Crystal record: Pb2MgN6C6O6 (R-3)

Pb2MgN6C6O6 was modelled from Ba2MgN6C6O6 (R-3) by replacing Ba by Pb.

Method
HSE06: hybrid DFT (our DFT code), gave the structure
r2SCAN: meta-GGA DFT (our DFT code), relaxed for itself
MACE-MPA-0: machine-learned potential, relaxed for itself
LAK: meta-GGA DFT (VASP), at the HSE06 geometry

Computing times, on virtual CPUs of a shared AMD EPYC server
Method | k-points | One run
HSE06 (our DFT code) | 3×3×3 | 65 s on 1 CPU
r2SCAN (our DFT code) | 4×4×4 | 33 s on 1 CPU
LAK (VASP) | 4×4×4 | not given
RS-DDH (VASP) | 2×2×2 | not given
HSE06+BSE (VASP) | 4×4×4 | not given
MACE-MPA-0 | n/a | under 1 s on 1 CPU
One run is the wall time to compute the 21-atom cell from scratch, at fixed geometry with those k-points, plus any analysis of its bands, orbitals and charges, which differs between methods. One run of RS-DDH (VASP) leaves out the run for its permittivity. Semilocal runs correct the energies, forces and stresses of HSE06 (our DFT code) for a coarse k-mesh, and a single run's time leaves them out. The time of a method with +BSE in its name includes its semilocal bands and screening, but not the run whose gap it borrows.

Spin-orbit coupling is left out of the properties listed below, though the crystal holds Pb. The formation energy's elemental references include diamond-cubic C. The HSE06 k-mesh is coarse, which can put its gap about 0.05 eV off.

Structure
data_Pb2MgN6C6O6
_symmetry_space_group_name_H-M 'R-3'
_symmetry_Int_Tables_number 148
_cell_length_a 6.84
_cell_length_b 6.84
_cell_length_c 17.042
_cell_angle_alpha 90
_cell_angle_beta 90
_cell_angle_gamma 120
loop_
_atom_site_label
_atom_site_fract_x
_atom_site_fract_y
_atom_site_fract_z
C1 0.2151 0.0581 0.4127
N1 0.1111 0.6069 0.0794
O1 0.0195 0.2437 0.0803
Mg1 0 0 0
Pb1 0 0 0.209

Mg has 6 O at 2.11 Å; C has 2 N at 1.34 and 1 O at 1.28 Å.

Stability
At 0 K, HSE06 finds no imaginary vibration at the zone centre.

Properties
Band gap (eV): HSE06 gives 4.92, r2SCAN gives 4.13, LAK gives 4.23
Formation energy (eV/atom): HSE06 gives −0.809, r2SCAN gives −0.904, MACE-MPA-0 gives −0.892
Volume per atom (Å³): HSE06 gives 10.96, r2SCAN gives 10.80, MACE-MPA-0 gives 11.29
Bulk modulus (GPa): MACE-MPA-0 gives 71
Harmonic-mean electron mass (m_e): r2SCAN gives 1.144
Harmonic-mean hole mass (m_e): r2SCAN gives 1.93
Highest TO phonon at Γ (cm⁻¹): HSE06 gives 1588, r2SCAN gives 1548, MACE-MPA-0 gives 1483

In HSE06 the gap is indirect. Excitons were added by the Bethe-Salpeter equation (HSE06+BSE, in VASP), on PBEsol bands moved rigidly to the gap of HSE06. In tests, such excitons' binding energies lay up to 35% above those of published calculations. The ions are held still. In a polar crystal their screening weakens the real binding, at times severalfold if it is well under 1 eV. The equation's k-mesh and limited bands can put its refractive index 5% off, or 10% near the absorption edge. HSE06's gap is often 1 to 3 eV too narrow in a wide-gap crystal, and about 1 eV in a thin film, which puts the excitons too low by as much, and an index up to 15% too high. In HSE06+BSE, the lowest direct exciton's binding energy is 0.76 eV, the lowest bright exciton's energy is 4.38 eV and the mean refractive index at 589 nm is 2.28. The binding energy counts from the smallest direct gap, and that exciton is dark or weak.